Hf8Ni4AsP3 (Cm)

This crystal was built from Hf2NiP (P21/m) by replacing 25% of the P by As in an ordered pattern.

Method
The geometry is from r2SCAN (our DFT code, 500 eV cutoff) under symmetry constraints. Values from the hybrid HSE06 (our DFT code) and PBEsol (our DFT code) follow a separate relaxation.

Computing times, on virtual CPUs of a shared AMD EPYC server
Method | k-points | One run
r2SCAN (our DFT code) | 6×6×5 | 4.4 min on 4 CPUs
r2SCAN (VASP) | 6×6×5 | not given
PBEsol (our DFT code) | 6×6×5 | 4.2 min on 2 CPUs
r2SCAN+rVV10 (our DFT code) | 6×6×5 | 4.3 min on 6 CPUs
OFR2 (VASP) | 6×6×5 | not given
HISS (our DFT code) | 6×6×5 | 3.4 min on 16 CPUs
HSE06 (our DFT code) | 6×6×5 | 3.4 min on 16 CPUs
PBEsol+DMFT (w2dynamics) | 6×6×6 | not given
One run is the wall time to compute the 16-atom cell from scratch, at fixed geometry with those k-points, plus any analysis of its bands, orbitals and charges, which differs between methods. DMFT's k-points and times are for primitive cells, which can have fewer atoms, and one run covers its bands and all the iterations of its loop.

The properties listed below are for a state with no moment on Ni. The formation energy's elemental references include orthorhombic P. HSE06 tends to make a metal's bands too wide and its moments too large, so a GGA is often nearer to measurement. The density of states is a broadened average over interpolated bands, and can be 20% or more from the value at the Fermi level itself. The k-mesh alone can make changes of about 3% in the density of states, so its trend here is hardly resolved.

Structure
The crystal is monoclinic (Cm). Its primitive cell in POSCAR format:
Hf8Ni4AsP3
1.0
-5.1806 3.5929 0.0025
-5.1806 -3.5929 0.0025
2.7092 0 7.0148
As P Ni Hf
1 3 4 8
Direct
0.2025 0.4525 0.2916
0.7002 0.9502 0.2897
0.299 0.0512 0.71
0.8012 0.549 0.71
0.6966 0.9466 0.791
0.1985 0.4485 0.792
0.7922 0.5536 0.2064
0.3036 0.0422 0.2064
0.4848 0.7348 0.4283
0.9789 0.2289 0.4256
0.0152 0.7757 0.5794
0.5257 0.2652 0.5794
0.4783 0.7283 0.9274
0.9792 0.2292 0.928
0.0172 0.7768 0.0673
0.5268 0.2672 0.0673

Properties
Property | Method and value
Formation energy (eV/atom) | r2SCAN gives −0.992, HSE06 gives −1.005, PBEsol gives −0.986
Volume per atom (Å³) | r2SCAN gives 16.32, HSE06 gives 16.36, PBEsol gives 16.02
Density of states within 0.4 eV of E_F (states/eV per atom) | r2SCAN gives 0.57, HSE06 gives 0.42, PBEsol gives 0.65

It has no band gap in r2SCAN, and the states at the Fermi level are mainly Hf d and Ni d. It has none in HISS or HSE06 either. Dynamical mean-field theory (PBEsol+DMFT in w2dynamics; U = 8.5 eV and J = 0.93 eV on Ni d; a static U of 2 eV on As p and 2 eV on P p) describes the paramagnet at 600 K. Such results depend on U and J, and some true Mott insulators stay metals. The paramagnet is a Fermi liquid. It has a mass enhancement of 1.1 and no large unscreened d moment.

Stability
At 0 K, the machine-learned potential MACE-MPA-0 finds no imaginary vibration in a supercell of 64 atoms.